Crystal record: Sb4TeSe5 (Cm)

Sb4TeSe5 was modelled from Bi2Te3 (R-3m) by replacing 83.3% of the Te by Se in an ordered pattern, then replacing Bi by Sb.

r2SCAN+D3(BJ): meta-GGA DFT (our DFT code), gave the structure
HSE06+D3(BJ): hybrid DFT (our DFT code), relaxed for itself
rVV10: plane-wave DFT (our DFT code), relaxed for itself

Computing times, on virtual CPUs of a shared AMD EPYC server
Method | k-points | One run
r2SCAN+D3(BJ) (our DFT code) | 6×4×6 | 2.7 min on 1 CPU
r2SCAN+D3(BJ) (VASP) | 6×4×6 | not given
rVV10 (our DFT code) | 6×4×6 | 1.7 min on 1 CPU
r2SCAN+rVV10 (VASP) | 6×4×6 | not given
LC-ωPBE (our DFT code) | 4×2×4 | 3.8 min on 2 CPUs
HSE06+D3(BJ) (our DFT code) | 4×2×4 | 1.9 min on 2 CPUs
One run is the wall time to compute the 10-atom cell from scratch, at fixed geometry with those k-points, plus any analysis of its bands, orbitals and charges, which differs between methods. Semilocal runs correct the energies, forces and stresses of HSE06+D3(BJ) (our DFT code) for a coarse k-mesh, and a single run's time leaves them out.

Spin-orbit coupling is left out of the properties listed below, though the crystal holds Sb and Te. HSE06+D3(BJ) (our DFT code): In tests on layered crystals, this functional made a layer's own lattice about 1% too small, and put the layers about 3% too close. The HSE06+D3(BJ) k-mesh is coarse, which can put its gap about 0.05 eV off.

data_Sb4TeSe5
_symmetry_space_group_name_H-M 'Cm'
_symmetry_Int_Tables_number 8
_cell_length_a 19.778
_cell_length_b 4.068
_cell_length_c 7.041
_cell_angle_alpha 90
_cell_angle_beta 96.96
_cell_angle_gamma 90
loop_
_atom_site_label
_atom_site_fract_x
_atom_site_fract_y
_atom_site_fract_z
Se1 0.0014 0 0.9993
Se2 0.5023 0 0.5012
Te1 0.3157 0 0.1048
Se3 0.8292 0 0.6083
Se4 0.6728 0 0.8903
Se5 0.1738 0 0.3931
Sb1 0.0939 0 0.6986
Sb2 0.5974 0 0.199
Sb3 0.9047 0 0.3067
Sb4 0.4088 0 0.7986

At 0 K, r2SCAN+D3(BJ) finds no imaginary vibration at the zone centre.

Property | r2SCAN+D3(BJ) | HSE06+D3(BJ) | rVV10
Band gap (eV) | 0.29 | 0.27 | n/a
Formation energy (eV/atom) | −0.251 | −0.243 | −0.237
Volume per atom (Å³) | 28.12 | 26.32 | 29.25
Bulk modulus (GPa) | n/a | n/a | 37
Shear modulus (GPa) | n/a | n/a | 22
Debye temperature from elasticity (K) | n/a | n/a | 210

The r2SCAN+D3(BJ) gap is so narrow that the bands may be crossed or inverted. LC-ωPBE typically makes a semiconductor's gap 4.5 eV too wide. The hybrid LC-ωPBE in our DFT code disagrees on the band gap, giving 3.66 eV.